Relaxed structures: Y3Sc7

The outermost plane of Sc on both faces of a (100) film of Y3Sc7 was replaced by Ti, Zr or Hf. The film has 10 atoms in its cell. They relaxed, at the in-plane lattice that an earlier step gave it.

A (100) film of Y3Sc7, about 8 Å thick ({110} on the underlying cubic axes), relaxed in PBEsol:
10
Lattice="4.6851 0 0 0 6.623 0 0 0 19.6128" pbc="T T F"
Y 2.343 5.027 6.527
Sc 2.343 1.715 6.665
Sc 0 0.061 8.199
Sc 0 3.37 8.199
Y 2.343 1.716 9.806
Sc 2.343 5.027 9.806
Sc 0 0.061 11.414
Sc 0 3.371 11.414
Sc 2.343 1.717 12.947
Y 2.343 5.028 13.085

A (100) film of Y3Sc7, about 8 Å thick ({110} on the underlying cubic axes), with Ti for the outermost Sc, spin-polarized, relaxed in PBEsol:
10
Lattice="4.6851 0 0 0 6.623 0 0 0 19.5582" pbc="T T F"
Y 2.343 5.027 6.509
Ti 2.343 1.716 6.908
Sc 0 0.121 8.124
Sc 0 3.311 8.124
Y 2.343 1.716 9.779
Sc 2.343 5.027 9.779
Sc 0 0.121 11.434
Sc 0 3.311 11.434
Ti 2.343 1.716 12.65
Y 2.343 5.027 13.049

A (100) film of Y3Sc7, about 8 Å thick ({110} on the underlying cubic axes), with Zr for the outermost Sc, relaxed in PBEsol:
10
Lattice="4.6851 0 0 0 6.623 0 0 0 19.5582" pbc="T T F"
Y 2.343 5.027 6.452
Zr 2.343 1.716 6.792
Sc 0 0.119 8.116
Sc 0 3.313 8.116
Y 2.343 1.716 9.779
Sc 2.343 5.027 9.779
Sc 0 0.119 11.442
Sc 0 3.313 11.442
Zr 2.343 1.716 12.766
Y 2.343 5.027 13.106

A (100) film of Y3Sc7, about 8 Å thick ({110} on the underlying cubic axes), with Hf for the outermost Sc, relaxed in PBEsol:
10
Lattice="4.6851 0 0 0 6.623 0 0 0 19.5582" pbc="T T F"
Y 2.343 5.028 6.447
Hf 2.343 1.716 6.806
Sc 0 0.128 8.113
Sc 0 3.305 8.113
Y 2.343 1.716 9.779
Sc 2.343 5.027 9.779
Sc 0 0.127 11.445
Sc 0 3.304 11.445
Hf 2.343 1.715 12.752
Y 2.343 5.027 13.111
